Crystal record: CaScGa8 (C2/m)

This crystal was built from BaHfGa8 (C2/m; itself made from EuAl4 by substitution) by replacing Hf by Sc, then replacing Ba by Ca.

Method
PBEsol: plane-wave DFT (GPAW), gave the structure
PET-OMat-S: machine-learned potential, relaxed for itself

Computing times, on virtual CPUs of a shared server
Method | k-points | One run
PBEsol (GPAW) | 7×7×4 | 7.2 min on 2 CPUs
PET-OMat-S | n/a | under 1 s on 1 CPU
One run is the wall time to compute the 10-atom cell from scratch, at fixed geometry with those k-points, plus any analysis of its bands, orbitals and charges, which differs between methods.

The density of states is a broadened average over interpolated bands, and can be 20% or more from the value at the Fermi level itself. In a related crystal, the density of states at E_F still moved on a denser k-mesh.

Structure
The crystal is monoclinic (C2/m). Its primitive cell in extended XYZ format, in Å:
10
Lattice="5.714 -2.2644 0.0532 5.714 2.2644 0.0532 -2.9098 0 7.3673" pbc="T T T"
Ga 1.36 0 2.81
Ga 8.044 0 1.224
Ga 5.785 0 2.503
Ga 3.573 0 1.474
Ga 0.474 0 6.25
Ga 7.158 0 4.663
Ga 4.945 0 6
Ga 2.733 0 4.97
Ca 0 0 0
Sc -1.455 0 3.684

Properties
Property | Method and value
Formation energy (eV/atom) | PBEsol gives −0.303, PET-OMat-S gives −0.281
Volume per atom (Å³) | PBEsol gives 19.13, PET-OMat-S gives 19.93
Bulk modulus (GPa) | PET-OMat-S gives 57
Density of states at E_F (states/eV per atom) | PBEsol gives 0.41

It has no band gap in PBEsol, and the states at the Fermi level are mainly Sc d and Ga p.

Stability
At 0 K, PET-OMat-S finds it unstable, with imaginary vibration in a supercell of 80 atoms (down to 35i cm⁻¹).